Relaxed structures: Ru5Rh

Films of Ru5Rh with (100) faces were cut to different thicknesses. Each has the bulk's composition, and bare surfaces. Indices refer to the conventional cell of the ordered crystal (C2/m). On the cubic axes of the simpler crystal in which Ru and Rh aren't told apart, (100) is of the type {111}. The in-plane lattice was held at the bulk's, and all atoms relaxed.

Ru5Rh (C2/m), relaxed in PBEsol (VASP):
{"group": "C2/m", "cell": {"a": 13.851, "b": 2.664, "c": 4.617, "beta": 109.46}, "sites": [["Rh", "2b", 0, 0.5, 0], ["Ru", "2c", 0, 0, 0.5], ["Ru", "4i", 0.167, 0.5, 0.5019], ["Ru", "4i", 0.169, 0, 0]]}

The (100) surface of Ru5Rh (C2/m), 6.5 Å film, relaxed in PBEsol (VASP):
6
Lattice="2.6644 0 0 0 4.6168 0 0 0 17.415" pbc="T T F"
Ru 0 0.736 6.601
Ru 1.332 3.115 6.585
Ru 1.332 0.001 8.707
Rh 0 2.309 8.707
Ru 1.332 1.503 10.83
Ru 0 3.882 10.814

The (100) surface of Ru5Rh (C2/m), 13.1 Å film, relaxed in PBEsol (VASP):
12
Lattice="2.6644 0 0 0 4.6168 0 0 0 23.9441" pbc="T T F"
Ru 0 0.748 6.6
Ru 1.332 3.124 6.578
Rh 0 2.318 8.703
Ru 1.332 4.614 8.668
Ru 1.332 1.532 10.903
Ru 0 3.859 10.894
Ru 0 0.779 13.041
Ru 1.332 3.069 13.05
Rh 1.332 4.609 15.241
Ru 0 2.313 15.276
Ru 1.332 1.563 17.344
Ru 0 3.804 17.366

The (100) surface of Ru5Rh (C2/m), 19.6 Å film, relaxed in PBEsol (VASP):
18
Lattice="2.6644 0 0 0 4.6168 0 0 0 30.4733" pbc="T T F"
Ru 0 0.748 6.593
Ru 1.332 3.125 6.57
Rh 0 2.315 8.696
Ru 1.332 4.616 8.66
Ru 1.332 1.535 10.908
Ru 0 3.862 10.891
Ru 0 0.784 13.036
Ru 1.332 3.075 13.046
Rh 1.332 0.001 15.237
Ru 0 2.31 15.237
Ru 1.332 1.545 17.427
Ru 0 3.835 17.437
Ru 0 0.757 19.582
Ru 1.332 3.085 19.566
Ru 1.332 0.003 21.813
Rh 0 2.304 21.778
Ru 1.332 1.495 23.903
Ru 0 3.872 23.881
